Relaxed structures: GaP

In GaP, a fraction x of the Ga atoms was replaced by B. Every composition used one cell of 8 atoms with 4 of these sites, and the atoms and the lattice relaxed.

GaP (F-43m), relaxed in PBEsol (ABINIT):
{"group": "F-43m", "cell": {"a": 5.444}, "sites": [["Ga", "4a", 0, 0, 0], ["P", "4c", 0.25, 0.25, 0.25]]}
